Relaxed structures: Cu7Zn2Ga2

Films of Cu7Zn2Ga2 with (010) faces were cut to different thicknesses. Each has the bulk's composition, and bare surfaces. Indices refer to the conventional cell of the ordered crystal (Imm2). The in-plane lattice was held at the bulk's, and all atoms relaxed.

Cu7Zn2Ga2 (Imm2), relaxed in PBEsol:
{"group": "Imm2", "cell": {"a": 3.972, "b": 11.003, "c": 6.338}, "sites": [["Cu", "2a", 0, 0, 0.0015], ["Cu", "4d", 0, 0.1542, 0.2921], ["Cu", "4d", 0, 0.3528, 0.5102], ["Cu", "4d", 0, 0.3596, 0.1003], ["Ga", "4d", 0, 0.2037, 0.8111], ["Zn", "2a", 0, 0, 0.5907], ["Zn", "2b", 0, 0.5, 0.7956]]}

Cu7Zn2Ga2 (Imm2), relaxed in r2SCAN+rVV10:
{"group": "Imm2", "cell": {"a": 3.97, "b": 10.952, "c": 6.366}, "sites": [["Cu", "2a", 0, 0, 0.0006], ["Cu", "4d", 0, 0.1527, 0.2919], ["Cu", "4d", 0, 0.351, 0.5111], ["Cu", "4d", 0, 0.3583, 0.0997], ["Ga", "4d", 0, 0.2033, 0.811], ["Zn", "2a", 0, 0, 0.5916], ["Zn", "2b", 0, 0.5, 0.7955]]}

The (010) surface of Cu7Zn2Ga2 (Imm2), 5.4 Å film, relaxed in r2SCAN:
11
Lattice="3.9796 0 0 0 6.386 0 0 0 17.4808" pbc="T T F"
Ga 1.99 4.41 6.581
Cu 1.99 1.288 7.124
Cu 0 3.124 7.111
Cu 0 5.817 7.061
Zn 0 1.287 8.74
Cu 1.99 3.135 8.74
Zn 1.99 5.797 8.74
Cu 1.99 1.288 10.357
Cu 0 3.124 10.37
Cu 0 5.817 10.42
Ga 1.99 4.41 10.9

The (010) surface of Cu7Zn2Ga2 (Imm2), 5.4 Å film, relaxed in PBEsol:
11
Lattice="3.972 0 0 0 6.3379 0 0 0 17.4808" pbc="T T F"
Ga 1.986 4.377 6.565
Cu 1.986 1.275 7.125
Cu 0 3.113 7.139
Cu 0 5.767 7.079
Zn 0 1.275 8.74
Cu 1.986 3.115 8.74
Zn 1.986 5.744 8.74
Cu 0 3.113 10.342
Cu 1.986 1.275 10.356
Cu 0 5.767 10.402
Ga 1.986 4.377 10.916

The (010) surface of Cu7Zn2Ga2 (Imm2), 10.8 Å film, relaxed in r2SCAN:
22
Lattice="3.9796 0 0 0 6.386 0 0 0 22.8895" pbc="T T F"
Ga 1.99 4.398 6.509
Cu 0 5.755 7.044
Cu 1.99 1.329 7.054
Cu 0 3.169 7.084
Zn 0 1.289 8.628
Cu 1.99 3.122 8.702
Zn 1.99 5.833 8.662
Cu 0 3.108 10.288
Cu 0 5.791 10.275
Cu 1.99 1.28 10.421
Ga 1.99 4.421 10.87
Ga 0 1.228 12.019
Cu 0 4.473 12.468
Cu 1.99 2.598 12.615
Cu 1.99 6.301 12.602
Zn 0 2.64 14.227
Cu 0 6.315 14.188
Zn 1.99 4.482 14.261
Cu 1.99 2.562 15.845
Cu 0 4.522 15.836
Cu 1.99 6.362 15.806
Ga 0 1.205 16.381

The (010) surface of Cu7Zn2Ga2 (Imm2), 10.8 Å film, relaxed in PBEsol:
22
Lattice="3.972 0 0 0 6.3379 0 0 0 22.8895" pbc="T T F"
Ga 1.986 4.369 6.511
Cu 1.986 1.311 7.071
Cu 0 3.153 7.118
Cu 0 5.72 7.063
Zn 0 1.278 8.644
Cu 1.986 3.11 8.713
Zn 1.986 5.774 8.676
Cu 0 3.102 10.271
Cu 0 5.728 10.258
Cu 1.986 1.27 10.421
Ga 1.986 4.385 10.902
Ga 0 1.216 11.987
Cu 0 4.439 12.469
Cu 1.986 2.559 12.631
Cu 1.986 6.271 12.619
Zn 0 2.605 14.213
Zn 1.986 4.447 14.246
Cu 0 6.279 14.176
Cu 1.986 2.551 15.826
Cu 0 4.48 15.819
Cu 1.986 6.322 15.772
Ga 0 1.2 16.379

The (010) surface of Cu7Zn2Ga2 (Imm2), 16.2 Å film, relaxed in r2SCAN:
33
Lattice="3.9796 0 0 0 6.386 0 0 0 28.2982" pbc="T T F"
Ga 1.99 4.4 6.44
Cu 1.99 1.347 6.987
Cu 0 3.165 7.009
Cu 0 5.762 6.974
Zn 0 1.297 8.57
Cu 1.99 3.124 8.646
Zn 1.99 5.845 8.588
Cu 0 5.79 10.189
Cu 0 3.093 10.252
Cu 1.99 1.271 10.354
Ga 1.99 4.431 10.801
Ga 0 1.207 11.945
Cu 0 4.5 12.401
Cu 1.99 2.588 12.54
Cu 1.99 6.312 12.55
Zn 0 2.631 14.149
Zn 1.99 4.476 14.149
Cu 0 6.312 14.149
Cu 1.99 6.312 15.749
Cu 1.99 2.588 15.758
Cu 0 4.5 15.898
Ga 0 1.207 16.353
Ga 1.99 4.431 17.497
Cu 1.99 1.271 17.945
Cu 0 3.093 18.047
Cu 0 5.79 18.109
Zn 0 1.297 19.728
Cu 1.99 3.124 19.652
Zn 1.99 5.845 19.71
Cu 1.99 1.347 21.311
Cu 0 3.165 21.289
Cu 0 5.762 21.324
Ga 1.99 4.4 21.858

The (010) surface of Cu7Zn2Ga2 (Imm2), 16.2 Å film, relaxed in PBEsol:
33
Lattice="3.972 0 0 0 6.3379 0 0 0 28.2982" pbc="T T F"
Ga 1.986 4.371 6.455
Cu 1.986 1.338 7.019
Cu 0 5.73 7.006
Cu 0 3.156 7.065
Zn 0 1.289 8.602
Zn 1.986 5.788 8.611
Cu 1.986 3.116 8.678
Cu 0 5.717 10.175
Cu 0 3.083 10.26
Cu 1.986 1.255 10.367
Ga 1.986 4.401 10.851
Ga 0 1.186 11.924
Cu 0 4.469 12.418
Cu 1.986 2.547 12.565
Cu 1.986 6.284 12.59
Zn 0 2.597 14.149
Zn 1.986 4.434 14.149
Cu 0 6.281 14.149
Cu 1.986 2.547 15.733
Cu 1.986 6.284 15.708
Cu 0 4.469 15.88
Ga 0 1.186 16.374
Ga 1.986 4.401 17.447
Cu 1.986 1.255 17.931
Cu 0 3.083 18.038
Cu 0 5.717 18.123
Cu 1.986 3.116 19.62
Zn 0 1.289 19.696
Zn 1.986 5.788 19.688
Cu 0 3.156 21.233
Cu 1.986 1.338 21.279
Cu 0 5.73 21.292
Ga 1.986 4.371 21.843

The (010) surface of Cu7Zn2Ga2 (Imm2), 16.2 Å film, relaxed in r2SCAN+rVV10:
33
Lattice="3.9705 0 0 0 6.3639 0 0 0 28.2982" pbc="T T F"
Ga 1.985 4.386 6.481
Cu 1.985 1.342 7.034
Cu 0 5.746 7.022
Cu 0 3.159 7.065
Zn 0 1.292 8.615
Zn 1.985 5.818 8.627
Cu 1.985 3.122 8.687
Cu 0 5.756 10.209
Cu 0 3.089 10.279
Cu 1.985 1.265 10.376
Ga 1.985 4.417 10.844
Ga 0 1.2 11.946
Cu 0 4.486 12.425
Cu 1.985 2.568 12.561
Cu 1.985 6.3 12.574
Zn 0 2.614 14.149
Zn 1.985 4.456 14.149
Cu 0 6.302 14.149
Cu 1.985 2.568 15.737
Cu 1.985 6.3 15.724
Cu 0 4.486 15.873
Ga 0 1.2 16.352
Ga 1.985 4.417 17.455
Cu 1.985 1.265 17.922
Cu 0 3.089 18.019
Cu 0 5.756 18.089
Cu 1.985 3.122 19.611
Zn 0 1.292 19.683
Zn 1.985 5.818 19.672
Cu 0 3.159 21.233
Cu 1.985 1.342 21.264
Cu 0 5.746 21.276
Ga 1.985 4.386 21.817
